Relaxed structures: Zr2TaWC4

One point defect at a time was put into Zr2TaWC4: C vacancy (next to 1 Ta, 2 W and 3 Zr); Zr vacancy (site 1 of 2); Ta-on-W antisite. The perfect cell has 32 atoms. Its lattice was held, and the atoms relaxed.

A neutral C vacancy (next to 1 Ta, 2 W and 3 Zr) in Zr2TaWC4 (P2/m), 32-atom cell, relaxed in r2SCAN:
31
Lattice="-3.6993 0 -5.2745 5.549 6.41 0 5.549 -6.41 0" pbc="T T T"
Zr -0.951 -1.594 -5.222
Zr 4.598 -1.611 -5.222
Zr 1.861 -0.016 -5.246
Zr 1.861 3.221 -5.246
C 5.529 -3.214 -3.871
C 2.774 -1.624 -3.893
C -0.02 0.009 -3.871
C 5.541 0.011 -3.878
C 5.541 3.194 -3.878
C 2.774 4.829 -3.893
C 2.796 1.602 -3.843
W 3.76 -3.074 -2.573
Ta 0.997 -1.618 -2.65
Ta 6.546 -1.587 -2.65
W 3.692 -0.068 -2.642
Ta 0.858 1.602 -2.641
Ta 6.318 1.602 -2.59
W 3.692 3.273 -2.642
W 3.76 6.279 -2.573
C 4.592 -4.807 -1.439
C 1.869 -3.219 -1.416
C 4.62 -1.625 -1.387
C 1.856 -0.008 -1.403
C 7.418 0.014 -1.416
C 4.615 1.602 -1.397
C 1.856 3.212 -1.403
C 4.62 4.83 -1.387
Zr 2.83 1.602 -0.098
Zr 8.336 1.602 -0.055
Zr 5.526 -3.17 -0.048
Zr 5.526 6.375 -0.048

A neutral C vacancy (next to 1 Ta, 2 W and 3 Zr) in Zr2TaWC4 (P2/m), 32-atom cell, relaxed in PBEsol:
31
Lattice="-3.6761 0 -5.2378 5.5136 6.3686 0.0004 5.5136 -6.3686 0.0004" pbc="T T T"
Zr -0.943 -1.584 -5.204
Zr 4.571 -1.601 -5.203
Zr 1.848 -0.015 -5.213
Zr 1.848 3.2 -5.213
C 2.761 -1.612 -3.863
C 5.504 0.009 -3.855
C 5.504 3.175 -3.855
C 2.761 4.796 -3.863
C 5.491 -3.192 -3.846
C -0.022 0.008 -3.847
C 2.779 1.592 -3.818
W 3.732 -3.07 -2.558
Ta 0.969 -1.607 -2.634
Ta 6.482 -1.577 -2.634
W 3.67 -0.057 -2.623
Ta 0.872 1.592 -2.617
Ta 6.298 1.592 -2.569
W 3.67 3.242 -2.623
W 3.732 6.254 -2.558
C 4.559 -4.776 -1.426
C 1.859 -3.199 -1.403
C 4.591 -1.617 -1.375
C 1.846 -0.004 -1.391
C 7.373 0.015 -1.403
C 4.583 1.592 -1.385
C 1.846 3.188 -1.391
C 4.591 4.801 -1.375
Zr 2.812 1.592 -0.08
Zr 5.491 -3.15 -0.044
Zr 8.282 1.592 -0.037
Zr 5.491 6.334 -0.044

A neutral Zr vacancy (site 1 of 2) in Zr2TaWC4 (P2/m), 32-atom cell, relaxed in r2SCAN:
{"group": "C2/m", "cell": {"a": 11.098, "b": 12.82, "c": 6.442, "beta": 125.04}, "sites": [["C", "4i", 0.2357, 0.5, 0.7216], ["C", "4i", 0.2435, 0, 0.7352], ["C", "8j", 0.0022, 0.3743, 0.2629], ["C", "8j", 0.0067, 0.1272, 0.2754], ["C", "8j", 0.2433, 0.251, 0.7348], ["Ta", "8j", 0.2398, 0.1225, 0.4891], ["W", "2c", 0, 0, 0.5], ["W", "2d", 0, 0.5, 0.5], ["W", "4h", 0, 0.2631, 0.5], ["Zr", "2b", 0, 0.5, 0], ["Zr", "4g", 0, 0.2473, 0], ["Zr", "8j", 0.2404, 0.1229, 0.9919]]}

A neutral Zr vacancy (site 1 of 2) in Zr2TaWC4 (P2/m), 32-atom cell, relaxed in PBEsol:
{"group": "C2/m", "cell": {"a": 11.027, "b": 12.737, "c": 6.399, "beta": 125.07}, "sites": [["C", "4i", 0.2373, 0.5, 0.7242], ["C", "4i", 0.2435, 0, 0.7358], ["C", "8j", 0.0027, 0.3746, 0.2635], ["C", "8j", 0.0062, 0.1264, 0.2746], ["C", "8j", 0.2436, 0.2506, 0.7354], ["Ta", "8j", 0.2425, 0.1231, 0.4915], ["W", "2c", 0, 0, 0.5], ["W", "2d", 0, 0.5, 0.5], ["W", "4h", 0, 0.2595, 0.5], ["Zr", "2b", 0, 0.5, 0], ["Zr", "4g", 0, 0.2475, 0], ["Zr", "8j", 0.2424, 0.1233, 0.994]]}

A neutral Ta-on-W antisite in Zr2TaWC4 (P2/m), 32-atom cell, relaxed in r2SCAN:
{"group": "C2/m", "cell": {"a": 11.098, "b": 12.82, "c": 6.442, "beta": 125.04}, "sites": [["C", "4i", 0.2434, 0.5, 0.734], ["C", "4i", 0.2443, 0, 0.7349], ["C", "8j", 0.0047, 0.1257, 0.2655], ["C", "8j", 0.0047, 0.3755, 0.2667], ["C", "8j", 0.245, 0.2503, 0.7355], ["Ta", "2c", 0, 0, 0.5], ["Ta", "8j", 0.249, 0.3743, 0.4996], ["W", "2d", 0, 0.5, 0.5], ["W", "4h", 0, 0.2515, 0.5], ["Zr", "2a", 0, 0, 0], ["Zr", "2b", 0, 0.5, 0], ["Zr", "4g", 0, 0.2507, 0], ["Zr", "8j", 0.2493, 0.3745, 0.9988]]}

A neutral Ta-on-W antisite in Zr2TaWC4 (P2/m), 32-atom cell, relaxed in PBEsol:
{"group": "C2/m", "cell": {"a": 11.027, "b": 12.737, "c": 6.399, "beta": 125.07}, "sites": [["C", "4i", 0.2434, 0.5, 0.7345], ["C", "4i", 0.2447, 0, 0.7357], ["C", "8j", 0.0044, 0.3755, 0.2665], ["C", "8j", 0.0044, 0.126, 0.2651], ["C", "8j", 0.2447, 0.2502, 0.7358], ["Ta", "2c", 0, 0, 0.5], ["Ta", "8j", 0.2492, 0.3745, 0.4996], ["W", "2d", 0, 0.5, 0.5], ["W", "4h", 0, 0.2509, 0.5], ["Zr", "2a", 0, 0, 0], ["Zr", "2b", 0, 0.5, 0], ["Zr", "4g", 0, 0.2509, 0], ["Zr", "8j", 0.2494, 0.3747, 0.9989]]}
